Trigonal CsCuF6 from first principles

CsCuF6 was derived from CsAuF6 (R-3) by replacing Au by Cu.

How was it computed?
Structure relaxed by HSE06 in our DFT code. Relaxed separately: r2SCAN (our DFT code), r2SCAN+rVV10+SOC (our DFT code) and the machine-learned potential PET-MAD-S 1.6.

Computing times, on virtual CPUs of a shared AMD EPYC server
Method | k-points | One run
HSE06 (our DFT code) | 5×5×5 | 60 s on 2 CPUs
HSE06 (VASP) | 3×3×3 | not given
r2SCAN (our DFT code) | 5×5×5 | 20 s on 1 CPU
r2SCAN+rVV10+SOC (our DFT code) | 5×5×5 | 42 s on 1 CPU
LMBJ (VASP) | 5×5×5 | not given
RS-DDH (VASP) | 3×3×3 | not given
PET-MAD-S 1.6 | n/a | under 1 s on 1 CPU
One run is the wall time to compute the 8-atom cell from scratch, at fixed geometry with those k-points, plus any analysis of its bands, orbitals and charges, which differs between methods. One run of RS-DDH (VASP) leaves out the run for its permittivity. Semilocal runs correct the energies, forces and stresses of HSE06 (VASP) for a coarse k-mesh, and a single run's time leaves them out.

Where are the atoms?
The crystal is trigonal (R-3). Its primitive cell in POSCAR format:
CsCuF6
1.0
3.952 2.2817 2.6568
-3.952 2.2817 2.6568
0 -4.5633 2.6568
F Cs Cu
6 1 1
Direct
0.6955 0.7647 0.4239
0.3045 0.2353 0.5761
0.4239 0.6955 0.7647
0.5761 0.3045 0.2353
0.7647 0.4239 0.6955
0.2353 0.5761 0.3045
0 0 0
0.5 0.5 0.5

Cu has 6 F at 1.75 Å.

What is known of its stability?
At 0 K, PBEsol in the program GPAW finds no imaginary vibration at the zone centre.

What does the calculation predict?
Property | HSE06 | r2SCAN | r2SCAN+rVV10+SOC | PET-MAD-S 1.6
Band gap (eV) | 2.89 | 1.31 | 1.28 | n/a
Formation energy (eV/atom) | −1.356 | −1.647 | −1.687 | −1.662
Volume per atom (Å³) | 17.97 | 16.38 | 15.51 | 16.71
Bulk modulus (GPa) | n/a | n/a | n/a | 12
Shear modulus (GPa) | n/a | n/a | n/a | 4
Debye temperature from elasticity (K) | n/a | n/a | n/a | 135

In HSE06 the gap is indirect; the valence edge is mainly F p. The hybrid RS-DDH in the program VASP disagrees on the band gap, giving 4.79 eV. PBEsol+DMFT in the program w2dynamics has no result, as its self-consistent loop didn't settle.